Relaxed structures: HfTi2SiO8

Hydrostatic pressure was applied to HfTi2SiO8. The atoms and the lattice relaxed at each pressure.

HfTi2SiO8 (Cmm2), relaxed in PBEsol:
{"group": "Cmm2", "cell": {"a": 6.414, "b": 6.459, "c": 5.918}, "sites": [["Hf", "2a", 0, 0, 0.7468], ["O", "4d", 0.1996, 0, 0.0143], ["O", "4d", 0.2143, 0, 0.4861], ["O", "4e", 0, 0.3121, 0.2669], ["O", "4e", 0, 0.3194, 0.7274], ["Si", "2b", 0, 0.5, 0.4968], ["Ti", "2a", 0, 0, 0.2577], ["Ti", "2b", 0, 0.5, 0.0092]]}

HfTi2SiO8 (Cmm2), relaxed in r2SCAN+D3(BJ)-ATM:
{"group": "Cmm2", "cell": {"a": 6.4, "b": 6.452, "c": 5.926}, "sites": [["Hf", "2a", 0, 0, 0.746], ["O", "4d", 0.1995, 0, 0.0139], ["O", "4d", 0.2152, 0, 0.4865], ["O", "4e", 0, 0.3121, 0.2678], ["O", "4e", 0, 0.3195, 0.7268], ["Si", "2b", 0, 0.5, 0.497], ["Ti", "2a", 0, 0, 0.2579], ["Ti", "2b", 0, 0.5, 0.0092]]}

HfTi2SiO8 (Cmm2), at 1.5 GPa, relaxed in HSE06:
{"group": "Cmm2", "cell": {"a": 6.377, "b": 6.442, "c": 5.916}, "sites": [["Hf", "2a", 0, 0, 0.7459], ["O", "4d", 0.1994, 0, 0.0147], ["O", "4d", 0.2143, 0, 0.4854], ["O", "4e", 0, 0.3124, 0.267], ["O", "4e", 0, 0.3202, 0.7275], ["Si", "2b", 0, 0.5, 0.4968], ["Ti", "2a", 0, 0, 0.2579], ["Ti", "2b", 0, 0.5, 0.0101]]}

HfTi2SiO8 (Cmm2), at 1.5 GPa, relaxed in PBEsol:
{"group": "Cmm2", "cell": {"a": 6.398, "b": 6.442, "c": 5.909}, "sites": [["Hf", "2a", 0, 0, 0.7469], ["O", "4d", 0.1997, 0, 0.0144], ["O", "4d", 0.2146, 0, 0.4863], ["O", "4e", 0, 0.3117, 0.2669], ["O", "4e", 0, 0.3193, 0.7275], ["Si", "2b", 0, 0.5, 0.4965], ["Ti", "2a", 0, 0, 0.2577], ["Ti", "2b", 0, 0.5, 0.0087]]}

HfTi2SiO8 (Cmm2), at 1.5 GPa, relaxed in r2SCAN:
{"group": "Cmm2", "cell": {"a": 6.397, "b": 6.449, "c": 5.925}, "sites": [["Hf", "2a", 0, 0, 0.7459], ["O", "4d", 0.1995, 0, 0.0139], ["O", "4d", 0.2152, 0, 0.4865], ["O", "4e", 0, 0.312, 0.2678], ["O", "4e", 0, 0.3195, 0.7268], ["Si", "2b", 0, 0.5, 0.497], ["Ti", "2a", 0, 0, 0.2579], ["Ti", "2b", 0, 0.5, 0.0092]]}

HfTi2SiO8 (Cmm2), at 1.5 GPa, relaxed in r2SCAN+D3(BJ)-ATM:
{"group": "Cmm2", "cell": {"a": 6.386, "b": 6.436, "c": 5.918}, "sites": [["Hf", "2a", 0, 0, 0.746], ["O", "4d", 0.1996, 0, 0.014], ["O", "4d", 0.2155, 0, 0.4866], ["O", "4e", 0, 0.3118, 0.2678], ["O", "4e", 0, 0.3195, 0.7269], ["Si", "2b", 0, 0.5, 0.4967], ["Ti", "2a", 0, 0, 0.2579], ["Ti", "2b", 0, 0.5, 0.0088]]}

HfTi2SiO8 (Cmm2), at 3 GPa, relaxed in HSE06:
{"group": "Cmm2", "cell": {"a": 6.363, "b": 6.427, "c": 5.908}, "sites": [["Hf", "2a", 0, 0, 0.7459], ["O", "4d", 0.1996, 0, 0.0148], ["O", "4d", 0.2146, 0, 0.4855], ["O", "4e", 0, 0.3121, 0.267], ["O", "4e", 0, 0.3202, 0.7276], ["Si", "2b", 0, 0.5, 0.4965], ["Ti", "2a", 0, 0, 0.2579], ["Ti", "2b", 0, 0.5, 0.0097]]}

HfTi2SiO8 (Cmm2), at 3 GPa, relaxed in PBEsol:
{"group": "Cmm2", "cell": {"a": 6.384, "b": 6.426, "c": 5.901}, "sites": [["Hf", "2a", 0, 0, 0.7469], ["O", "4d", 0.1998, 0, 0.0145], ["O", "4d", 0.2149, 0, 0.4864], ["O", "4e", 0, 0.3114, 0.267], ["O", "4e", 0, 0.3193, 0.7276], ["Si", "2b", 0, 0.5, 0.4963], ["Ti", "2a", 0, 0, 0.2577], ["Ti", "2b", 0, 0.5, 0.0083]]}

HfTi2SiO8 (Cmm2), at 3 GPa, relaxed in r2SCAN:
{"group": "Cmm2", "cell": {"a": 6.383, "b": 6.433, "c": 5.917}, "sites": [["Hf", "2a", 0, 0, 0.746], ["O", "4d", 0.1996, 0, 0.014], ["O", "4d", 0.2155, 0, 0.4866], ["O", "4e", 0, 0.3117, 0.2678], ["O", "4e", 0, 0.3195, 0.7269], ["Si", "2b", 0, 0.5, 0.4967], ["Ti", "2a", 0, 0, 0.2579], ["Ti", "2b", 0, 0.5, 0.0088]]}

HfTi2SiO8 (Cmm2), at 3 GPa, relaxed in r2SCAN+D3(BJ)-ATM:
{"group": "Cmm2", "cell": {"a": 6.372, "b": 6.421, "c": 5.91}, "sites": [["Hf", "2a", 0, 0, 0.746], ["O", "4d", 0.1997, 0, 0.0141], ["O", "4d", 0.2157, 0, 0.4867], ["O", "4e", 0, 0.3115, 0.2679], ["O", "4e", 0, 0.3194, 0.727], ["Si", "2b", 0, 0.5, 0.4965], ["Ti", "2a", 0, 0, 0.2579], ["Ti", "2b", 0, 0.5, 0.0084]]}

HfTi2SiO8 (Cmm2), at 4.5 GPa, relaxed in HSE06:
{"group": "Cmm2", "cell": {"a": 6.349, "b": 6.412, "c": 5.901}, "sites": [["Hf", "2a", 0, 0, 0.7459], ["O", "4d", 0.1997, 0, 0.0149], ["O", "4d", 0.2149, 0, 0.4856], ["O", "4e", 0, 0.3118, 0.2671], ["O", "4e", 0, 0.3201, 0.7277], ["Si", "2b", 0, 0.5, 0.4963], ["Ti", "2a", 0, 0, 0.258], ["Ti", "2b", 0, 0.5, 0.0093]]}

HfTi2SiO8 (Cmm2), at 4.5 GPa, relaxed in PBEsol:
{"group": "Cmm2", "cell": {"a": 6.369, "b": 6.411, "c": 5.893}, "sites": [["Hf", "2a", 0, 0, 0.7469], ["O", "4d", 0.2, 0, 0.0146], ["O", "4d", 0.2152, 0, 0.4865], ["O", "4e", 0, 0.3112, 0.267], ["O", "4e", 0, 0.3192, 0.7276], ["Si", "2b", 0, 0.5, 0.496], ["Ti", "2a", 0, 0, 0.2578], ["Ti", "2b", 0, 0.5, 0.008]]}

HfTi2SiO8 (Cmm2), at 4.5 GPa, relaxed in r2SCAN:
{"group": "Cmm2", "cell": {"a": 6.369, "b": 6.419, "c": 5.909}, "sites": [["Hf", "2a", 0, 0, 0.746], ["O", "4d", 0.1997, 0, 0.0141], ["O", "4d", 0.2158, 0, 0.4867], ["O", "4e", 0, 0.3115, 0.2679], ["O", "4e", 0, 0.3194, 0.727], ["Si", "2b", 0, 0.5, 0.4965], ["Ti", "2a", 0, 0, 0.2579], ["Ti", "2b", 0, 0.5, 0.0084]]}

HfTi2SiO8 (Cmm2), at 4.5 GPa, relaxed in r2SCAN+D3(BJ)-ATM:
{"group": "Cmm2", "cell": {"a": 6.358, "b": 6.407, "c": 5.903}, "sites": [["Hf", "2a", 0, 0, 0.746], ["O", "4d", 0.1998, 0, 0.0141], ["O", "4d", 0.216, 0, 0.4868], ["O", "4e", 0, 0.3113, 0.2679], ["O", "4e", 0, 0.3194, 0.727], ["Si", "2b", 0, 0.5, 0.4963], ["Ti", "2a", 0, 0, 0.258], ["Ti", "2b", 0, 0.5, 0.0081]]}

HfTi2SiO8 (Cmm2), at 6 GPa, relaxed in HSE06:
{"group": "Cmm2", "cell": {"a": 6.336, "b": 6.398, "c": 5.893}, "sites": [["Hf", "2a", 0, 0, 0.7459], ["O", "4d", 0.1998, 0, 0.0149], ["O", "4d", 0.2151, 0, 0.4857], ["O", "4e", 0, 0.3115, 0.2671], ["O", "4e", 0, 0.3201, 0.7278], ["Si", "2b", 0, 0.5, 0.4961], ["Ti", "2a", 0, 0, 0.258], ["Ti", "2b", 0, 0.5, 0.0089]]}

HfTi2SiO8 (Cmm2), at 6 GPa, relaxed in PBEsol:
{"group": "Cmm2", "cell": {"a": 6.356, "b": 6.396, "c": 5.885}, "sites": [["Hf", "2a", 0, 0, 0.747], ["O", "4d", 0.2001, 0, 0.0147], ["O", "4d", 0.2155, 0, 0.4866], ["O", "4e", 0, 0.3109, 0.267], ["O", "4e", 0, 0.3192, 0.7277], ["Si", "2b", 0, 0.5, 0.4958], ["Ti", "2a", 0, 0, 0.2578], ["Ti", "2b", 0, 0.5, 0.0076]]}

HfTi2SiO8 (Cmm2), at 6 GPa, relaxed in r2SCAN:
{"group": "Cmm2", "cell": {"a": 6.356, "b": 6.404, "c": 5.902}, "sites": [["Hf", "2a", 0, 0, 0.746], ["O", "4d", 0.1998, 0, 0.0141], ["O", "4d", 0.2161, 0, 0.4868], ["O", "4e", 0, 0.3112, 0.2679], ["O", "4e", 0, 0.3194, 0.7271], ["Si", "2b", 0, 0.5, 0.4963], ["Ti", "2a", 0, 0, 0.258], ["Ti", "2b", 0, 0.5, 0.008]]}

HfTi2SiO8 (Cmm2), at 6 GPa, relaxed in r2SCAN+D3(BJ)-ATM:
{"group": "Cmm2", "cell": {"a": 6.345, "b": 6.393, "c": 5.895}, "sites": [["Hf", "2a", 0, 0, 0.7461], ["O", "4d", 0.1999, 0, 0.0142], ["O", "4d", 0.2162, 0, 0.4868], ["O", "4e", 0, 0.3111, 0.2679], ["O", "4e", 0, 0.3194, 0.7271], ["Si", "2b", 0, 0.5, 0.4961], ["Ti", "2a", 0, 0, 0.258], ["Ti", "2b", 0, 0.5, 0.0077]]}
